Relaxed structures: InGa6P4As3

One point defect at a time was put into InGa6P4As3: P vacancy (site 2 of 4); As vacancy (site 3 of 3). The perfect cell has 42 atoms. Its lattice was held, and the atoms relaxed.

InGa6P4As3 (Cm), relaxed in r2SCAN:
{"group": "Cm", "cell": {"a": 6.867, "b": 3.964, "c": 22.815, "beta": 95.76}, "sites": [["As", "2a", 0.0379, 0.5, 0.6134], ["As", "2a", 0.1047, 0, 0.3141], ["As", "2a", 0.1774, 0.5, 0.0322], ["Ga", "2a", 0.0738, 0.5, 0.7213], ["Ga", "2a", 0.2134, 0.5, 0.1402], ["Ga", "2a", 0.2861, 0, 0.8584], ["Ga", "2a", 0.3589, 0.5, 0.5765], ["Ga", "2a", 0.4257, 0, 0.277], ["Ga", "2a", 0.4984, 0.5, 0.9953], ["In", "2a", 0.1433, 0, 0.43], ["P", "2a", 0.2514, 0, 0.7542], ["P", "2a", 0.3243, 0.5, 0.4731], ["P", "2a", 0.391, 0, 0.173], ["P", "2a", 0.4638, 0.5, 0.8913]]}

InGa6P4As3 (Cm), relaxed in PBEsol:
{"group": "Cm", "cell": {"a": 6.851, "b": 3.955, "c": 22.756, "beta": 95.76}, "sites": [["As", "2a", 0.0379, 0.5, 0.6134], ["As", "2a", 0.1048, 0, 0.3143], ["As", "2a", 0.1774, 0.5, 0.0322], ["Ga", "2a", 0.0738, 0.5, 0.7215], ["Ga", "2a", 0.2134, 0.5, 0.1403], ["Ga", "2a", 0.2862, 0, 0.8584], ["Ga", "2a", 0.3589, 0.5, 0.5764], ["Ga", "2a", 0.4257, 0, 0.2771], ["Ga", "2a", 0.4983, 0.5, 0.9952], ["In", "2a", 0.1433, 0, 0.43], ["P", "2a", 0.2513, 0, 0.7541], ["P", "2a", 0.3243, 0.5, 0.4729], ["P", "2a", 0.391, 0, 0.173], ["P", "2a", 0.4638, 0.5, 0.8912]]}

InGa6P4As3 (Cm), relaxed in r2SCAN+D3(BJ):
{"group": "Cm", "cell": {"a": 6.834, "b": 3.946, "c": 22.712, "beta": 95.76}, "sites": [["As", "2a", 0.3226, 0, 0.9678], ["As", "2a", 0.3953, 0.5, 0.6859], ["As", "2a", 0.4621, 0, 0.3865], ["Ga", "2a", 0.0016, 0, 0.0047], ["Ga", "2a", 0.0743, 0.5, 0.723], ["Ga", "2a", 0.1411, 0, 0.4234], ["Ga", "2a", 0.2139, 0.5, 0.1416], ["Ga", "2a", 0.2866, 0, 0.8598], ["Ga", "2a", 0.4262, 0, 0.2786], ["In", "2a", 0.3567, 0.5, 0.5701], ["P", "2a", 0.0362, 0, 0.1087], ["P", "2a", 0.109, 0.5, 0.8271], ["P", "2a", 0.1756, 0, 0.5268], ["P", "2a", 0.2486, 0.5, 0.2458]]}

A neutral P vacancy (site 2 of 4) in InGa6P4As3 (Cm), 42-atom cell, spin-polarized, relaxed in r2SCAN:
41
Lattice="-5.9467 3.4333 0 5.9467 3.4333 0 -1.9822 -1.1444 -22.6999" pbc="T T T"
As -0.124 -0.072 -22.031
As -2.061 3.384 -22.019
As 1.9 3.39 -22.019
Ga -0.063 -0.036 -19.561
Ga -2.031 3.41 -19.554
Ga 1.937 3.403 -19.554
P -2.028 1.122 -18.79
P 1.932 1.116 -18.796
P -0.042 4.549 -18.79
Ga -1.993 1.138 -16.417
Ga 1.972 1.138 -16.416
Ga -0.011 4.572 -16.417
As -3.971 2.285 -15.557
As -0.007 2.285 -15.557
As 3.964 2.288 -15.552
In -3.909 2.326 -12.911
In 0.06 2.318 -12.911
In 4.048 2.337 -12.897
P 0.089 0.051 -11.873
P -1.923 3.475 -11.924
P 2.048 3.464 -11.924
Ga 2.098 3.447 -9.567
Ga -1.913 3.527 -9.567
Ga 0.178 0.103 -9.495
As -1.875 1.202 -8.767
As 0.104 4.642 -8.767
As 2.153 1.243 -8.523
Ga -1.901 1.334 -6.352
Ga 0.205 4.553 -6.352
Ga 2.312 1.335 -5.924
P -3.883 2.339 -5.553
P 0.084 2.335 -5.553
Ga 3.693 2.132 -3.564
Ga -4.087 2.196 -3.215
Ga -0.142 2.23 -3.215
P -0.208 -0.12 -2.645
P 1.859 3.342 -2.51
P -2.123 3.372 -2.51
Ga 5.809 3.354 -0.243
Ga -2.078 3.405 -0.149
Ga 1.91 3.364 -0.149

A neutral P vacancy (site 2 of 4) in InGa6P4As3 (Cm), 42-atom cell, spin-polarized, relaxed in PBEsol:
41
Lattice="-5.9332 3.4255 0 5.9332 3.4255 0 -1.9777 -1.1418 -22.6415" pbc="T T T"
As -0.109 -0.063 -21.978
As -2.036 3.383 -21.968
As 1.912 3.396 -21.968
Ga -0.054 -0.031 -19.51
Ga -2.017 3.405 -19.504
Ga 1.941 3.401 -19.504
P 1.935 1.117 -18.752
P -2.017 1.123 -18.743
P -0.036 4.543 -18.743
Ga -1.989 1.134 -16.374
Ga 1.967 1.136 -16.375
Ga -0.012 4.561 -16.374
As -3.964 2.278 -15.514
As -0.009 2.279 -15.514
As 3.951 2.281 -15.505
In -3.917 2.311 -12.877
In 0.043 2.304 -12.877
In 4.018 2.32 -12.856
P 2.022 3.447 -11.888
P -1.936 3.453 -11.888
P 0.07 0.04 -11.847
Ga 0.154 0.089 -9.477
Ga 2.068 3.424 -9.533
Ga -1.934 3.505 -9.533
As -1.892 1.18 -8.732
As 0.076 4.623 -8.732
As 2.12 1.224 -8.491
Ga -1.885 1.277 -6.309
Ga 0.164 4.58 -6.309
Ga 2.312 1.335 -5.914
P -3.873 2.327 -5.544
P 0.079 2.334 -5.544
Ga 3.729 2.153 -3.583
Ga -4.061 2.202 -3.208
Ga -0.124 2.233 -3.208
P -0.186 -0.108 -2.638
P 1.884 3.341 -2.521
P -2.098 3.386 -2.521
Ga -2.056 3.413 -0.161
Ga 1.928 3.364 -0.161
Ga 5.812 3.356 -0.247

A neutral P vacancy (site 2 of 4) in InGa6P4As3 (Cm), 42-atom cell, spin-polarized, relaxed in r2SCAN+D3(BJ):
41
Lattice="-5.9186 3.4171 0 5.9186 3.4171 0 -1.9729 -1.139 -22.5977" pbc="T T T"
As -0.122 -0.071 -21.935
As -2.047 3.369 -21.922
As 1.894 3.377 -21.922
Ga -0.061 -0.035 -19.476
Ga -2.019 3.394 -19.468
Ga 1.93 3.388 -19.468
P -2.017 1.117 -18.708
P 1.924 1.111 -18.715
P -0.041 4.529 -18.708
Ga -1.984 1.132 -16.344
Ga 1.962 1.133 -16.345
Ga -0.012 4.55 -16.344
As -3.953 2.273 -15.487
As -0.008 2.274 -15.487
As 3.944 2.277 -15.48
In -3.893 2.314 -12.855
In 0.058 2.306 -12.855
In 4.027 2.325 -12.837
P 2.035 3.447 -11.865
P -1.916 3.456 -11.865
P 0.088 0.051 -11.815
Ga 2.083 3.43 -9.517
Ga -1.906 3.506 -9.517
Ga 0.174 0.1 -9.448
As -1.869 1.191 -8.719
As 0.097 4.62 -8.719
As 2.14 1.236 -8.479
Ga -1.891 1.296 -6.308
Ga 0.176 4.548 -6.308
Ga 2.307 1.332 -5.901
P -3.864 2.328 -5.531
P 0.084 2.323 -5.531
Ga 3.687 2.129 -3.566
Ga -4.064 2.189 -3.201
Ga -0.137 2.22 -3.201
P -0.206 -0.119 -2.638
P 1.859 3.327 -2.505
P -2.108 3.364 -2.505
Ga 1.906 3.349 -0.154
Ga 5.782 3.338 -0.247
Ga -2.065 3.393 -0.154

A neutral As vacancy (site 3 of 3) in InGa6P4As3 (Cm), 42-atom cell, spin-polarized, relaxed in r2SCAN:
41
Lattice="-5.9467 3.4333 0 5.9467 3.4333 0 -1.9822 -1.1444 -22.6999" pbc="T T T"
Ga -0.251 2.414 -22.681
Ga -1.999 5.442 -22.681
As -5.949 3.421 -22.03
As 1.97 3.437 -22.03
Ga -5.93 3.44 -19.615
Ga -1.957 3.448 -19.565
Ga 1.996 3.444 -19.615
P -1.966 1.158 -18.86
P -3.945 4.585 -18.86
P 0.018 4.588 -18.846
Ga -1.971 1.171 -16.476
Ga -3.936 4.574 -16.476
Ga -0.005 4.575 -16.466
As -3.961 2.291 -15.617
As 0.021 2.288 -15.618
As 3.974 2.307 -15.618
In -3.964 2.289 -12.964
In 0.006 2.287 -12.964
In 3.966 2.295 -12.964
P -5.944 3.433 -11.973
P -1.979 3.435 -11.984
P 1.983 3.436 -11.973
Ga -5.949 3.43 -9.607
Ga -1.983 3.433 -9.615
Ga 1.978 3.433 -9.607
As -1.985 1.144 -8.767
As -3.966 4.575 -8.767
As -0.004 4.575 -8.754
Ga -1.99 1.141 -6.298
Ga -3.971 4.573 -6.298
Ga -0.008 4.573 -6.276
P -3.965 2.289 -5.538
P -0.007 2.273 -5.537
P 3.947 2.291 -5.537
Ga -3.978 2.281 -3.151
Ga -0.009 2.278 -3.149
Ga 3.951 2.287 -3.149
P -5.958 3.394 -2.38
P -1.969 3.441 -2.402
P 1.942 3.443 -2.38
Ga -1.758 3.563 -0.015

A neutral As vacancy (site 3 of 3) in InGa6P4As3 (Cm), 42-atom cell, spin-polarized, relaxed in PBEsol:
41
Lattice="-5.9332 3.4255 0 5.9332 3.4255 0 -1.9777 -1.1418 -22.6415" pbc="T T T"
Ga -0.321 2.455 -22.586
Ga -1.99 5.346 -22.586
As -0.031 0.007 -21.979
As 1.968 3.395 -21.979
Ga -5.909 3.437 -19.563
Ga -1.941 3.447 -19.588
Ga 2 3.441 -19.563
P -1.954 1.167 -18.828
P -3.922 4.575 -18.828
P 0.022 4.58 -18.813
Ga -1.961 1.18 -16.448
Ga -3.914 4.563 -16.448
Ga -0.005 4.564 -16.437
As -3.951 2.286 -15.583
As 0.031 2.283 -15.585
As 3.97 2.31 -15.585
In -3.951 2.286 -12.938
In 0.013 2.284 -12.94
In 3.962 2.295 -12.94
P -1.969 3.431 -11.962
P -5.926 3.428 -11.947
P 1.983 3.431 -11.947
Ga -5.931 3.424 -9.585
Ga -1.973 3.428 -9.597
Ga 1.977 3.428 -9.585
As -1.977 1.145 -8.742
As -3.952 4.567 -8.742
As -0.001 4.567 -8.724
Ga -1.981 1.14 -6.274
Ga 1.975 1.14 -6.274
Ga -0.007 4.564 -6.246
P -3.952 2.286 -5.516
P -0.003 2.267 -5.51
P 3.94 2.29 -5.51
Ga -3.977 2.271 -3.134
Ga -0.002 2.267 -3.123
Ga 3.94 2.29 -3.123
P -1.964 3.433 -2.394
P -5.944 3.382 -2.347
P 1.934 3.438 -2.347
Ga -1.816 3.519 -0.015

A neutral As vacancy (site 3 of 3) in InGa6P4As3 (Cm), 42-atom cell, spin-polarized, relaxed in r2SCAN+D3(BJ):
41
Lattice="-5.9186 3.4171 0 5.9186 3.4171 0 -1.9729 -1.139 -22.5977" pbc="T T T"
Ga -0.263 2.406 -22.56
Ga -1.993 5.403 -22.56
As -5.924 3.403 -21.927
As 1.958 3.42 -21.927
Ga -5.898 3.426 -19.52
Ga -1.94 3.436 -19.55
Ga 1.99 3.43 -19.52
P -1.953 1.163 -18.789
P -3.915 4.561 -18.789
P 0.016 4.566 -18.771
Ga -1.959 1.173 -16.414
Ga -3.91 4.551 -16.414
Ga -0.007 4.552 -16.402
As -3.942 2.28 -15.554
As 0.026 2.276 -15.556
As 3.957 2.301 -15.556
In -3.944 2.279 -12.913
In 0.008 2.276 -12.914
In 3.948 2.286 -12.914
P -5.915 3.417 -11.918
P -1.968 3.42 -11.931
P 1.975 3.42 -11.918
Ga -5.921 3.413 -9.562
Ga -1.973 3.417 -9.572
Ga 1.968 3.417 -9.562
As -1.976 1.139 -8.724
As -3.947 4.553 -8.724
As -0.004 4.554 -8.708
Ga -1.981 1.135 -6.265
Ga -3.953 4.551 -6.265
Ga -0.01 4.55 -6.239
P -3.947 2.277 -5.505
P -0.008 2.26 -5.504
P 3.926 2.281 -5.504
Ga -3.961 2.269 -3.128
Ga -0.011 2.263 -3.125
Ga 3.927 2.276 -3.125
P -5.933 3.372 -2.355
P -1.961 3.424 -2.383
P 1.927 3.427 -2.355
Ga -1.75 3.546 -0.007
